Relaxed structures: C6H16Al2Cl4N2

Hydrostatic pressure was applied to C6H16Al2Cl4N2. The atoms and the lattice relaxed at each pressure.

C6H16Al2Cl4N2 (P-1), relaxed in r2SCAN+D3(BJ) (our DFT code):
{"group": "P-1", "cell": {"a": 6.702, "b": 7.271, "c": 8.035, "alpha": 91.08, "beta": 111.89, "gamma": 110.43}, "sites": [["Al", "2i", 0.434, 0.1367, 0.9032], ["C", "2i", 0.0324, 0.2747, 0.4033], ["C", "2i", 0.1269, 0.7172, 0.7861], ["C", "2i", 0.4726, 0.8166, 0.7158], ["Cl", "2i", 0.1363, 0.1942, 0.878], ["Cl", "2i", 0.3796, 0.6827, 0.2357], ["H", "2i", 0.0122, 0.6767, 0.4911], ["H", "2i", 0.03, 0.1249, 0.4158], ["H", "2i", 0.0635, 0.7516, 0.8849], ["H", "2i", 0.1248, 0.5667, 0.7948], ["H", "2i", 0.2106, 0.3727, 0.4305], ["H", "2i", 0.3422, 0.0923, 0.2339], ["H", "2i", 0.3863, 0.8497, 0.5824], ["H", "2i", 0.4499, 0.6601, 0.7019], ["N", "2i", 0.3757, 0.8587, 0.8451]]}

C6H16Al2Cl4N2 (P-1), relaxed in rVV10 (our DFT code):
{"group": "P-1", "cell": {"a": 6.652, "b": 7.217, "c": 8.017, "alpha": 91.46, "beta": 111.47, "gamma": 109.71}, "sites": [["Al", "2i", 0.4315, 0.1393, 0.9028], ["C", "2i", 0.0344, 0.2732, 0.4053], ["C", "2i", 0.1265, 0.7149, 0.7836], ["C", "2i", 0.4776, 0.8161, 0.7129], ["Cl", "2i", 0.1282, 0.1975, 0.8782], ["Cl", "2i", 0.3823, 0.6767, 0.2381], ["H", "2i", 0.0123, 0.6819, 0.4866], ["H", "2i", 0.0353, 0.1218, 0.4144], ["H", "2i", 0.0622, 0.7472, 0.8847], ["H", "2i", 0.1262, 0.5627, 0.7892], ["H", "2i", 0.2132, 0.3737, 0.4334], ["H", "2i", 0.3369, 0.0903, 0.2371], ["H", "2i", 0.3894, 0.848, 0.5783], ["H", "2i", 0.4592, 0.6586, 0.6998], ["N", "2i", 0.3771, 0.8577, 0.8435]]}

C6H16Al2Cl4N2 (P-1), relaxed in HSE06+D3(BJ) (our DFT code):
{"group": "P-1", "cell": {"a": 6.704, "b": 7.249, "c": 8.055, "alpha": 91.15, "beta": 111.95, "gamma": 109.97}, "sites": [["Al", "2i", 0.4327, 0.1366, 0.9035], ["C", "2i", 0.0295, 0.2714, 0.4002], ["C", "2i", 0.1306, 0.719, 0.7874], ["C", "2i", 0.4739, 0.8173, 0.7185], ["Cl", "2i", 0.1359, 0.1954, 0.8788], ["Cl", "2i", 0.3848, 0.6836, 0.2363], ["H", "2i", 0.0152, 0.6827, 0.4934], ["H", "2i", 0.0299, 0.1218, 0.411], ["H", "2i", 0.0673, 0.7519, 0.8865], ["H", "2i", 0.1286, 0.5681, 0.7945], ["H", "2i", 0.2063, 0.3705, 0.4276], ["H", "2i", 0.3422, 0.0908, 0.2318], ["H", "2i", 0.3871, 0.8488, 0.5846], ["H", "2i", 0.4547, 0.6613, 0.7057], ["N", "2i", 0.3763, 0.8587, 0.8457]]}

C6H16Al2Cl4N2 (P-1), relaxed in rev-vdW-DF2 (CP2K):
{"group": "P-1", "cell": {"a": 6.704, "b": 7.264, "c": 8.092, "alpha": 91.23, "beta": 111.78, "gamma": 109.91}, "sites": [["Al", "2i", 0.4324, 0.1375, 0.9023], ["C", "2i", 0.0335, 0.2724, 0.4016], ["C", "2i", 0.126, 0.7162, 0.7868], ["C", "2i", 0.4735, 0.8133, 0.7163], ["Cl", "2i", 0.1328, 0.1964, 0.8778], ["Cl", "2i", 0.3819, 0.6829, 0.2379], ["H", "2i", 0.0108, 0.6795, 0.4915], ["H", "2i", 0.0307, 0.1207, 0.4122], ["H", "2i", 0.0627, 0.7502, 0.8867], ["H", "2i", 0.1247, 0.5645, 0.7941], ["H", "2i", 0.2132, 0.3699, 0.4294], ["H", "2i", 0.3409, 0.0948, 0.2344], ["H", "2i", 0.3853, 0.845, 0.5822], ["H", "2i", 0.4527, 0.6558, 0.7044], ["N", "2i", 0.3758, 0.8575, 0.8458]]}

C6H16Al2Cl4N2 (P-1), at 0.5 GPa, relaxed in r2SCAN+D3(BJ) (our DFT code):
{"group": "P-1", "cell": {"a": 6.611, "b": 7.167, "c": 7.963, "alpha": 91.38, "beta": 112.35, "gamma": 110.23}, "sites": [["Al", "2i", 0.433, 0.1388, 0.9037], ["C", "2i", 0.0458, 0.2757, 0.4074], ["C", "2i", 0.119, 0.7155, 0.7833], ["C", "2i", 0.4658, 0.813, 0.7095], ["Cl", "2i", 0.1318, 0.1977, 0.8791], ["Cl", "2i", 0.3798, 0.6789, 0.2357], ["H", "2i", 0.0063, 0.3283, 0.516], ["H", "2i", 0.04, 0.1228, 0.4191], ["H", "2i", 0.0583, 0.7516, 0.8847], ["H", "2i", 0.1153, 0.5624, 0.7906], ["H", "2i", 0.2269, 0.3716, 0.4332], ["H", "2i", 0.3461, 0.0948, 0.2406], ["H", "2i", 0.375, 0.8457, 0.5748], ["H", "2i", 0.4423, 0.6542, 0.6948], ["N", "2i", 0.3719, 0.8571, 0.8422]]}

C6H16Al2Cl4N2 (P-1), at 0.5 GPa, relaxed in rVV10 (our DFT code):
{"group": "P-1", "cell": {"a": 6.579, "b": 7.118, "c": 7.941, "alpha": 91.82, "beta": 111.5, "gamma": 109.53}, "sites": [["Al", "2i", 0.431, 0.1422, 0.9048], ["C", "2i", 0.0406, 0.2725, 0.4099], ["C", "2i", 0.1232, 0.7132, 0.779], ["C", "2i", 0.4767, 0.8177, 0.7067], ["Cl", "2i", 0.1246, 0.2, 0.8819], ["Cl", "2i", 0.3805, 0.6686, 0.2343], ["H", "2i", 0.0063, 0.6852, 0.4795], ["H", "2i", 0.0426, 0.119, 0.4154], ["H", "2i", 0.0593, 0.7441, 0.8826], ["H", "2i", 0.1228, 0.5587, 0.7817], ["H", "2i", 0.2209, 0.3755, 0.4393], ["H", "2i", 0.3359, 0.0872, 0.2425], ["H", "2i", 0.3864, 0.851, 0.5717], ["H", "2i", 0.4585, 0.6581, 0.6913], ["N", "2i", 0.3761, 0.8578, 0.84]]}

C6H16Al2Cl4N2 (P-1), at 0.5 GPa, relaxed in HSE06+D3(BJ) (our DFT code):
{"group": "P-1", "cell": {"a": 6.611, "b": 7.148, "c": 7.966, "alpha": 91.38, "beta": 112.31, "gamma": 109.88}, "sites": [["Al", "2i", 0.4315, 0.1386, 0.9038], ["C", "2i", 0.0419, 0.2728, 0.4045], ["C", "2i", 0.1232, 0.7167, 0.7845], ["C", "2i", 0.4681, 0.8145, 0.712], ["Cl", "2i", 0.1309, 0.1981, 0.88], ["Cl", "2i", 0.3847, 0.6792, 0.2366], ["H", "2i", 0.001, 0.3215, 0.5139], ["H", "2i", 0.0398, 0.1203, 0.4142], ["H", "2i", 0.062, 0.7507, 0.8864], ["H", "2i", 0.12, 0.5632, 0.7903], ["H", "2i", 0.2216, 0.371, 0.4309], ["H", "2i", 0.3451, 0.0919, 0.2386], ["H", "2i", 0.3772, 0.8458, 0.5767], ["H", "2i", 0.4487, 0.6564, 0.6984], ["N", "2i", 0.3728, 0.8572, 0.8427]]}

C6H16Al2Cl4N2 (P-1), at 1 GPa, relaxed in r2SCAN+D3(BJ) (our DFT code):
{"group": "P-1", "cell": {"a": 6.538, "b": 7.092, "c": 7.88, "alpha": 91.45, "beta": 112.32, "gamma": 109.98}, "sites": [["Al", "2i", 0.4317, 0.1408, 0.9045], ["C", "2i", 0.0492, 0.2757, 0.4113], ["C", "2i", 0.1178, 0.7146, 0.7806], ["C", "2i", 0.4667, 0.8155, 0.7043], ["Cl", "2i", 0.1261, 0.1979, 0.8798], ["Cl", "2i", 0.379, 0.6723, 0.2339], ["H", "2i", 0.009, 0.3277, 0.5214], ["H", "2i", 0.0446, 0.1215, 0.4222], ["H", "2i", 0.0566, 0.7502, 0.8836], ["H", "2i", 0.1151, 0.5602, 0.7873], ["H", "2i", 0.2315, 0.3729, 0.4372], ["H", "2i", 0.3436, 0.092, 0.2451], ["H", "2i", 0.3748, 0.8507, 0.5693], ["H", "2i", 0.4428, 0.6552, 0.687], ["N", "2i", 0.3724, 0.8577, 0.8396]]}

C6H16Al2Cl4N2 (P-1), at 1 GPa, relaxed in rVV10 (our DFT code):
{"group": "P-1", "cell": {"a": 6.513, "b": 7.067, "c": 7.885, "alpha": 91.88, "beta": 111.73, "gamma": 109.42}, "sites": [["Al", "2i", 0.4298, 0.1429, 0.9046], ["C", "2i", 0.047, 0.2741, 0.4131], ["C", "2i", 0.1194, 0.7119, 0.7774], ["C", "2i", 0.475, 0.8169, 0.7035], ["Cl", "2i", 0.1198, 0.2002, 0.8805], ["Cl", "2i", 0.3804, 0.6667, 0.2348], ["H", "2i", 0.0008, 0.318, 0.5247], ["H", "2i", 0.0486, 0.1195, 0.4191], ["H", "2i", 0.0559, 0.7438, 0.8819], ["H", "2i", 0.1191, 0.5564, 0.7803], ["H", "2i", 0.2291, 0.377, 0.4423], ["H", "2i", 0.3356, 0.0874, 0.2454], ["H", "2i", 0.3827, 0.8506, 0.5676], ["H", "2i", 0.4566, 0.6563, 0.6874], ["N", "2i", 0.3749, 0.8572, 0.8385]]}

C6H16Al2Cl4N2 (P-1), at 1 GPa, relaxed in HSE06+D3(BJ) (our DFT code):
{"group": "P-1", "cell": {"a": 6.533, "b": 7.068, "c": 7.884, "alpha": 91.48, "beta": 112.25, "gamma": 109.67}, "sites": [["Al", "2i", 0.4305, 0.1407, 0.9047], ["C", "2i", 0.0455, 0.2729, 0.4086], ["C", "2i", 0.1216, 0.7155, 0.7815], ["C", "2i", 0.4694, 0.8167, 0.7072], ["Cl", "2i", 0.1254, 0.1988, 0.8805], ["Cl", "2i", 0.3829, 0.6724, 0.2346], ["H", "2i", 0.0036, 0.3208, 0.5195], ["H", "2i", 0.0444, 0.119, 0.4173], ["H", "2i", 0.0597, 0.749, 0.8848], ["H", "2i", 0.119, 0.5606, 0.7865], ["H", "2i", 0.2267, 0.3726, 0.4355], ["H", "2i", 0.342, 0.0891, 0.2426], ["H", "2i", 0.3774, 0.8501, 0.5715], ["H", "2i", 0.4498, 0.657, 0.6913], ["N", "2i", 0.3732, 0.8576, 0.8402]]}

C6H16Al2Cl4N2 (P-1), at 1.5 GPa, relaxed in r2SCAN+D3(BJ) (our DFT code):
{"group": "P-1", "cell": {"a": 6.467, "b": 7.028, "c": 7.804, "alpha": 91.58, "beta": 111.98, "gamma": 109.6}, "sites": [["Al", "2i", 0.4301, 0.1417, 0.9046], ["C", "2i", 0.0474, 0.276, 0.4144], ["C", "2i", 0.1199, 0.7125, 0.7781], ["C", "2i", 0.4731, 0.8187, 0.7023], ["Cl", "2i", 0.1199, 0.1966, 0.8797], ["Cl", "2i", 0.3792, 0.6675, 0.2336], ["H", "2i", 0.0012, 0.3217, 0.5252], ["H", "2i", 0.0488, 0.1219, 0.4227], ["H", "2i", 0.0559, 0.7452, 0.882], ["H", "2i", 0.1202, 0.5575, 0.7832], ["H", "2i", 0.2297, 0.3784, 0.4429], ["H", "2i", 0.3368, 0.0864, 0.2465], ["H", "2i", 0.3803, 0.854, 0.5664], ["H", "2i", 0.4532, 0.6582, 0.685], ["N", "2i", 0.3748, 0.858, 0.8382]]}

C6H16Al2Cl4N2 (P-1), at 1.5 GPa, relaxed in rVV10 (our DFT code):
{"group": "P-1", "cell": {"a": 6.455, "b": 7.014, "c": 7.824, "alpha": 91.81, "beta": 111.55, "gamma": 109.23}, "sites": [["Al", "2i", 0.4293, 0.1437, 0.9042], ["C", "2i", 0.0462, 0.275, 0.4156], ["C", "2i", 0.1197, 0.7115, 0.7767], ["C", "2i", 0.4779, 0.8175, 0.7015], ["Cl", "2i", 0.1161, 0.1996, 0.8794], ["Cl", "2i", 0.3794, 0.6631, 0.2349], ["H", "2i", 0.0013, 0.6793, 0.473], ["H", "2i", 0.047, 0.1191, 0.4232], ["H", "2i", 0.0546, 0.7447, 0.8811], ["H", "2i", 0.1197, 0.5551, 0.7812], ["H", "2i", 0.2299, 0.377, 0.4449], ["H", "2i", 0.3317, 0.0865, 0.2473], ["H", "2i", 0.3853, 0.8522, 0.5649], ["H", "2i", 0.4599, 0.6561, 0.685], ["N", "2i", 0.3763, 0.8572, 0.8375]]}

C6H16Al2Cl4N2 (P-1), at 1.5 GPa, relaxed in rev-vdW-DF2 (CP2K):
{"group": "P-1", "cell": {"a": 6.484, "b": 7.032, "c": 7.853, "alpha": 91.68, "beta": 111.8, "gamma": 109.32}, "sites": [["Al", "2i", 0.4289, 0.1426, 0.9043], ["C", "2i", 0.0467, 0.2751, 0.4139], ["C", "2i", 0.1196, 0.7115, 0.7782], ["C", "2i", 0.4745, 0.8172, 0.7019], ["Cl", "2i", 0.1171, 0.1973, 0.8797], ["Cl", "2i", 0.3795, 0.6658, 0.2339], ["H", "2i", 0, 0.6792, 0.4747], ["H", "2i", 0.0478, 0.1193, 0.4217], ["H", "2i", 0.055, 0.7444, 0.8825], ["H", "2i", 0.1207, 0.5555, 0.7832], ["H", "2i", 0.2304, 0.3774, 0.4433], ["H", "2i", 0.3347, 0.088, 0.2468], ["H", "2i", 0.3813, 0.8533, 0.5661], ["H", "2i", 0.4544, 0.6553, 0.6848], ["N", "2i", 0.3754, 0.8574, 0.8386]]}
